Relaxed structures: HfSiC2

In HfSiC2, one Si atom in 18 (site 1 of 2) was replaced by Al or Ga. All runs used one cell of 72 atoms, in which the atoms and the lattice relaxed.

HfSiC2 (P3m1), relaxed in r2SCAN:
{"group": "P3m1", "cell": {"a": 3.305, "c": 11.07}, "sites": [["C", "1a", 0, 0, 0.2493], ["C", "1b", "1/3", "2/3", 0.025], ["C", "1b", "1/3", "2/3", 0.4722], ["C", "1c", "2/3", "1/3", 0.7476], ["Hf", "1b", "1/3", "2/3", 0.8242], ["Hf", "1c", "2/3", "1/3", 0.551], ["Si", "1a", 0, 0, 0.0763], ["Si", "1b", "1/3", "2/3", 0.3024]]}

HfSiC2 (P3m1), relaxed in r2SCAN+rVV10:
{"group": "P3m1", "cell": {"a": 3.299, "c": 11.055}, "sites": [["C", "1a", 0, 0, 0.2493], ["C", "1b", "1/3", "2/3", 0.025], ["C", "1b", "1/3", "2/3", 0.4722], ["C", "1c", "2/3", "1/3", 0.7475], ["Hf", "1b", "1/3", "2/3", 0.8243], ["Hf", "1c", "2/3", "1/3", 0.5512], ["Si", "1a", 0, 0, 0.0762], ["Si", "1b", "1/3", "2/3", 0.3023]]}

Al substituting for Si (site 1 of 2) in HfSiC2 (P3m1), 1 in 18, relaxed in r2SCAN:
{"group": "R3m", "cell": {"a": 9.943, "c": 33.157}, "sites": [["Al", "3a", 0, 0, 0.3099], ["C", "3a", 0, 0, 0.2487], ["C", "3a", 0, 0, 0.5835], ["C", "3a", 0, 0, 0.9167], ["C", "9b", 0.1105, 0.5552, 0.0841], ["C", "9b", 0.1108, 0.2217, 0.0843], ["C", "9b", 0.1109, 0.5554, 0.4173], ["C", "9b", 0.2146, 0.4292, 0.9927], ["C", "9b", 0.2219, 0.4438, 0.8424], ["C", "9b", 0.222, 0.4441, 0.325], ["C", "9b", 0.2221, 0.111, 0.8424], ["C", "9b", 0.2221, 0.1111, 0.5091], ["C", "9b", 0.2222, 0.1111, 0.9914], ["C", "18c", 0, 0.3332, 0.5835], ["Hf", "9b", 0.1111, 0.2221, 0.1497], ["Hf", "9b", 0.1111, 0.5555, 0.4828], ["Hf", "9b", 0.1111, 0.5555, 0.1496], ["Hf", "9b", 0.222, 0.111, 0.0585], ["Hf", "9b", 0.222, 0.444, 0.0586], ["Hf", "9b", 0.2222, 0.1111, 0.7252], ["Si", "3a", 0, 0, 0.6413], ["Si", "3a", 0, 0, 0.9745], ["Si", "9b", 0.2216, 0.1108, 0.2327], ["Si", "9b", 0.2222, 0.1111, 0.8991], ["Si", "9b", 0.2222, 0.1111, 0.5659], ["Si", "18c", 0.0028, 0.3358, 0.6414]]}

Al substituting for Si (site 1 of 2) in HfSiC2 (P3m1), 1 in 18, relaxed in PBEsol:
{"group": "R3m", "cell": {"a": 9.894, "c": 33.082}, "sites": [["Al", "3a", 0, 0, 0.6896], ["C", "3a", 0, 0, 0.0833], ["C", "3a", 0, 0, 0.4165], ["C", "3a", 0, 0, 0.7511], ["C", "9b", 0.0954, 0.5477, 0.3405], ["C", "9b", 0.1106, 0.5553, 0.4908], ["C", "9b", 0.1107, 0.5554, 0.0085], ["C", "9b", 0.1109, 0.2219, 0.1576], ["C", "9b", 0.111, 0.5555, 0.1575], ["C", "9b", 0.1111, 0.5555, 0.6754], ["C", "9b", 0.2215, 0.1108, 0.9158], ["C", "9b", 0.2217, 0.4435, 0.2492], ["C", "9b", 0.2221, 0.4443, 0.9162], ["C", "18c", 0.0001, 0.3333, 0.4165], ["Hf", "9b", 0.1109, 0.5555, 0.2749], ["Hf", "9b", 0.111, 0.222, 0.9419], ["Hf", "9b", 0.1111, 0.2222, 0.2751], ["Hf", "9b", 0.222, 0.111, 0.8507], ["Hf", "9b", 0.2222, 0.4443, 0.8509], ["Hf", "9b", 0.2222, 0.4443, 0.184], ["Si", "3a", 0, 0, 0.0253], ["Si", "3a", 0, 0, 0.3585], ["Si", "9b", 0.1106, 0.2213, 0.7669], ["Si", "9b", 0.111, 0.5555, 0.1004], ["Si", "9b", 0.1111, 0.5555, 0.7673], ["Si", "18c", 0.0004, 0.331, 0.0251]]}

Ga substituting for Si (site 1 of 2) in HfSiC2 (P3m1), 1 in 18, relaxed in r2SCAN:
{"group": "R3m", "cell": {"a": 9.948, "c": 33.14}, "sites": [["C", "3a", 0, 0, 0.2486], ["C", "3a", 0, 0, 0.5835], ["C", "3a", 0, 0, 0.9167], ["C", "9b", 0.1102, 0.5551, 0.0839], ["C", "9b", 0.1108, 0.5554, 0.4173], ["C", "9b", 0.111, 0.222, 0.0844], ["C", "9b", 0.2129, 0.4258, 0.9926], ["C", "9b", 0.2219, 0.4438, 0.8425], ["C", "9b", 0.222, 0.111, 0.509], ["C", "9b", 0.2221, 0.4442, 0.3249], ["C", "9b", 0.2221, 0.1111, 0.8423], ["C", "9b", 0.2222, 0.4444, 0.6581], ["C", "18c", 0.0001, 0.3331, 0.5835], ["Ga", "3a", 0, 0, 0.3112], ["Hf", "9b", 0.111, 0.5555, 0.4828], ["Hf", "9b", 0.1111, 0.2221, 0.1498], ["Hf", "9b", 0.1111, 0.5555, 0.1495], ["Hf", "9b", 0.2219, 0.111, 0.0586], ["Hf", "9b", 0.222, 0.111, 0.7252], ["Hf", "9b", 0.2221, 0.4443, 0.0586], ["Si", "3a", 0, 0, 0.6412], ["Si", "3a", 0, 0, 0.9745], ["Si", "9b", 0.222, 0.4439, 0.8994], ["Si", "9b", 0.2221, 0.111, 0.5658], ["Si", "9b", 0.2221, 0.1111, 0.899], ["Si", "18c", 0.0036, 0.3357, 0.6414]]}

Ga substituting for Si (site 1 of 2) in HfSiC2 (P3m1), 1 in 18, relaxed in PBEsol:
{"group": "R3m", "cell": {"a": 9.898, "c": 33.07}, "sites": [["C", "3a", 0, 0, 0.2491], ["C", "3a", 0, 0, 0.5834], ["C", "3a", 0, 0, 0.9167], ["C", "9b", 0.1098, 0.5549, 0.0841], ["C", "9b", 0.1108, 0.5554, 0.4171], ["C", "9b", 0.1109, 0.2219, 0.0843], ["C", "9b", 0.2128, 0.4255, 0.9929], ["C", "9b", 0.2219, 0.1109, 0.8424], ["C", "9b", 0.222, 0.4439, 0.8426], ["C", "9b", 0.2221, 0.4441, 0.3248], ["C", "9b", 0.2222, 0.4444, 0.1757], ["C", "9b", 0.2222, 0.4444, 0.6579], ["C", "18c", 0, 0.3331, 0.5835], ["Ga", "3a", 0, 0, 0.3116], ["Hf", "9b", 0.1109, 0.5554, 0.4825], ["Hf", "9b", 0.111, 0.5555, 0.1493], ["Hf", "9b", 0.111, 0.222, 0.1494], ["Hf", "9b", 0.2219, 0.111, 0.0582], ["Hf", "9b", 0.222, 0.111, 0.7249], ["Hf", "9b", 0.2221, 0.111, 0.3918], ["Si", "3a", 0, 0, 0.6414], ["Si", "3a", 0, 0, 0.9747], ["Si", "9b", 0.2221, 0.1111, 0.2331], ["Si", "9b", 0.2222, 0.1111, 0.8993], ["Si", "9b", 0.2222, 0.1111, 0.5661], ["Si", "18c", 0.0034, 0.3356, 0.6415]]}

Ga substituting for Si (site 1 of 2) in HfSiC2 (P3m1), 1 in 18, relaxed in r2SCAN+rVV10:
{"group": "R3m", "cell": {"a": 9.928, "c": 33.077}, "sites": [["C", "3a", 0, 0, 0.2485], ["C", "3a", 0, 0, 0.5835], ["C", "3a", 0, 0, 0.9167], ["C", "9b", 0.1103, 0.5551, 0.0839], ["C", "9b", 0.1108, 0.5554, 0.4173], ["C", "9b", 0.1111, 0.2221, 0.0844], ["C", "9b", 0.2132, 0.4265, 0.9924], ["C", "9b", 0.2219, 0.4438, 0.8426], ["C", "9b", 0.222, 0.111, 0.509], ["C", "9b", 0.2221, 0.4443, 0.3249], ["C", "9b", 0.2221, 0.4443, 0.6581], ["C", "9b", 0.2222, 0.1111, 0.8423], ["C", "18c", 0.0001, 0.3331, 0.5835], ["Ga", "3a", 0, 0, 0.3114], ["Hf", "9b", 0.1111, 0.5555, 0.1494], ["Hf", "9b", 0.1111, 0.2221, 0.1498], ["Hf", "9b", 0.1111, 0.5555, 0.4828], ["Hf", "9b", 0.2219, 0.111, 0.0586], ["Hf", "9b", 0.222, 0.111, 0.7251], ["Hf", "9b", 0.2222, 0.4443, 0.0585], ["Si", "3a", 0, 0, 0.6413], ["Si", "3a", 0, 0, 0.9746], ["Si", "9b", 0.2218, 0.4437, 0.8995], ["Si", "9b", 0.222, 0.111, 0.5659], ["Si", "9b", 0.2221, 0.1111, 0.8991], ["Si", "18c", 0.0036, 0.3356, 0.6415]]}
